Orthorhombic Ti2CoP from first principles

Ti2CoP was derived from Ta2CoP (Amm2) by replacing Ta by Ti.

Method
We optimised the atoms and lattice with plane-wave PBEsol in our DFT code, keeping the symmetry. For comparison we relaxed it with the machine-learned potential SevenNet-0.

Computing times, on virtual CPUs of a shared AMD EPYC server
Method | k-points | One run
PBEsol (our DFT code) | 12×13×13 | 67 s on 1 CPU
r2SCAN (our DFT code) | 12×13×13 | 98 s on 1 CPU
SCAN+rVV10 (VASP) | 12×13×13 | not given
HSE06 (our DFT code) | 10×11×11 | 79 s on 6 CPUs
HISS (our DFT code) | 10×11×11 | 82 s on 6 CPUs
SevenNet-0 | n/a | under 1 s on 1 CPU
PBEsol+DMFT (w2dynamics) | 14×12×14 | not given
One run is the wall time to compute the 4-atom cell from scratch, at fixed geometry with those k-points, plus any analysis of its bands, orbitals and charges, which differs between methods. DMFT's k-points and times are for primitive cells, which can have fewer atoms, and one run covers its bands and all the iterations of its loop.

A machine-learned potential finds that this structure, once disturbed, distorts and gains at least 27 meV per atom. The properties listed below are for a state with no moment on Co. The formation energy's elemental references include orthorhombic P. The plasma energy is the unscreened one, from the bands' slopes on the Fermi surface, which was sampled on a fine grid of its own, and not on the k-mesh. It is not the plasmon's energy, which is shifted by transitions between bands. Among metals that have been measured, Drude fits to optical data mostly come within 10% of such values for simple and noble metals. They are up to about 40% lower for transition metals and their compounds, and lower still for strongly correlated ones. The mean over directions is a root mean square. The product ρλ of resistivity and mean free path follows from the Fermi surface alone, which was sampled on a fine grid of its own, and not on the k-mesh. It assumes one mean free path λ for all electrons, and gives neither ρ nor λ by itself. The smaller it is, the less resistivity a thin film's or wire's surfaces add. As a guide to real films it is rough: among metals that have been measured, fits to resistivity against thickness match it for some, and are larger for most, at times tenfold. The mean over directions is a harmonic one.

Structure
The crystal is orthorhombic (Amm2). Its primitive cell in extended XYZ format, in Å:
4
Lattice="3.5307 0 0 0 1.6632 4.5649 0 -1.6632 4.5649" pbc="T T T"
P 1.765 0 3.839
Co 0 0 2.426
Ti 0 0 9.063
Ti 1.765 0 6.384

Properties
Formation energy (eV/atom): PBEsol gives −0.905, SevenNet-0 gives −0.910
Volume per atom (Å³): PBEsol gives 13.40, SevenNet-0 gives 13.78
Drude plasma energy (mean over directions), in eV: PBEsol gives 3.30
Resistivity times mean free path, ρλ (mean over directions), in 10⁻¹⁶ Ω m²: PBEsol gives 10.0

It has no band gap in PBEsol, and the states at the Fermi level are mainly Ti d and Co d. It has none in HSE06 or HISS either. Dynamical mean-field theory (PBEsol+DMFT in w2dynamics; U = 7.3 eV and J = 0.88 eV on Co d; U = 3.7 eV and J = 0.57 eV on Ti d; a static U of 2 eV on P p) describes the paramagnet at 600 K. Such results depend on U and J, and some true Mott insulators stay metals. The paramagnet is a Fermi liquid. It has a mass enhancement of 1.3 and no large unscreened d moment.

Stability
At 0 K, PBEsol finds no imaginary vibration at the zone centre, though SevenNet-0 finds it unstable, with imaginary vibration in a supercell of 64 atoms (down to 93i cm⁻¹).